Crystal record: Pd4Au (I4/m)

Pd4Au was built from Pt4Au (I4/m) by replacing Pt by Pd.

We optimised the atoms and lattice with plane-wave r2SCAN in our DFT code, keeping the symmetry. For comparison we relaxed it with the hybrid HSE06 (our DFT code), PBEsol (our DFT code) and the machine-learned potential PET-OMat-S.

Computing times, on virtual CPUs of a shared AMD EPYC server
Method | k-points | One run
r2SCAN (our DFT code) | 11×11×11 | 83 s on 1 CPU
r2SCAN (VASP) | 11×11×11 | not given
PBEsol (our DFT code) | 11×11×11 | 54 s on 1 CPU
r2SCAN+rVV10 (our DFT code) | 11×11×11 | 54 s on 1 CPU
HSE06 (our DFT code) | 9×9×9 | 52 s on 8 CPUs
HISS (our DFT code) | 9×9×9 | 66 s on 8 CPUs
PET-OMat-S | n/a | under 1 s on 1 CPU
PBEsol+DMFT (w2dynamics) | 10×10×10 | not given
One run is the wall time to compute the 5-atom cell from scratch, at fixed geometry with those k-points, plus any analysis of its bands, orbitals and charges, which differs between methods. DMFT's k-points and times are for primitive cells, which can have fewer atoms, and one run covers its bands and all the iterations of its loop.

HSE06 tends to make a metal's bands too wide and its moments too large, so a GGA is often nearer to measurement. The density of states is a broadened average over interpolated bands, and can be 20% or more from the value at the Fermi level itself.

Property | Method and value
Formation energy (eV/atom) | r2SCAN gives −0.042, HSE06 gives −0.061, PBEsol gives −0.030, PET-OMat-S gives −0.046
Volume per atom (Å³) | r2SCAN gives 15.43, HSE06 gives 15.45, PBEsol gives 15.02, PET-OMat-S gives 15.82
Bulk modulus (GPa) | r2SCAN gives 178, HSE06 gives 168, PBEsol gives 198, PET-OMat-S gives 161
Density of states at E_F (states/eV per atom) | r2SCAN gives 1.73, HSE06 gives 0.87, PBEsol gives 1.84
Shear modulus (GPa) | r2SCAN gives 36, PBEsol gives 47, PET-OMat-S gives 33
Debye temperature from elasticity (K) | r2SCAN gives 222, PBEsol gives 253, PET-OMat-S gives 212
Highest phonon at Γ (cm⁻¹) | HSE06 gives 189, PBEsol gives 196, PET-OMat-S gives 179

It has no band gap in r2SCAN, and the states at the Fermi level are mainly Pd d. It has none in HSE06 or HISS either. Dynamical mean-field theory (PBEsol+DMFT in w2dynamics; U = 5.1 eV and J = 0.7 eV on Pd d) describes the paramagnet at 600 K. Such results depend on U and J. The paramagnet is a Fermi liquid. It has a mass enhancement of 1.2 and no large unscreened d moment.

At 0 K, PBEsol finds no imaginary vibration at the zone centre.

data_Pd4Au
_symmetry_space_group_name_H-M 'I4/m'
_symmetry_Int_Tables_number 87
_cell_length_a 6.267
_cell_length_b 6.267
_cell_length_c 3.929
_cell_angle_alpha 90
_cell_angle_beta 90
_cell_angle_gamma 90
loop_
_atom_site_label
_atom_site_fract_x
_atom_site_fract_y
_atom_site_fract_z
Pd1 0.1979 0.4 0
Au1 0 0 0